Computed properties of Ti6NbBi (Amm2)

The starting structure is a calculated one from the Alexandria database (agm005749092).

How was it computed?
We optimised the atoms and lattice with plane-wave r2SCAN, keeping the symmetry. For comparison we relaxed it with the hybrid HSE06, PBEsol and the machine-learned potential PET-OMat-S.

Computing times, on virtual CPUs of a shared AMD EPYC server
Method | k-points | One run
r2SCAN | 8×7×7 | 98 s on 1 CPU
PBEsol | 8×7×7 | 60 s on 1 CPU
r2SCAN+SOC | 8×7×7 | 2.5 min on 2 CPUs
HSE06 | 7×6×6 | 75 s on 6 CPUs
PET-OMat-S | n/a | under 1 s on 1 CPU
One run is the wall time to compute the 8-atom cell from scratch, at fixed geometry with those k-points, plus any analysis of its bands, orbitals and charges, which differs between methods.

HSE06 tends to make a metal's bands too wide and its moments too large, so a GGA is often nearer to measurement. The density of states is a broadened average over interpolated bands, and can be 20% or more from the value at the Fermi level itself.

Where are the atoms?
Orthorhombic, Amm2 (No. 38), with a = 4.541 Å, b = 6.724 Å, c = 9.475 Å
Ti 2a (0, 0, 0.999), 2b (1/2, 0, 0.793), 4d (0, 0.278, 0.261), 4e (1/2, 0.263, 0.028)
Nb 2a (0, 0, 0.519)
Bi 2b (1/2, 0, 0.272)

What does the calculation predict?
Property | r2SCAN | HSE06 | PBEsol | PET-OMat-S
Formation energy (eV/atom) | −0.054 | −0.048 | −0.062 | −0.033
Volume per atom (Å³) | 18.08 | 17.95 | 17.52 | 18.29
Bulk modulus (GPa) | 115 | 123 | 117 | 106
Density of states within 0.4 eV of E_F (states/eV per atom) | 1.13 | 0.72 | 1.22 | n/a
Shear modulus (GPa) | 39 | 44 | 39 | 32
Debye temperature from elasticity (K) | 305 | 325 | 305 | 277

It has no band gap in r2SCAN, and the states at the Fermi level are mainly Ti d. It has none in HSE06 either.

What is known of its stability?
At 0 K, PBEsol finds no imaginary vibration at the zone centre, though PET-OMat-S finds it unstable, with imaginary vibration in a supercell of 64 atoms (down to 26i cm⁻¹).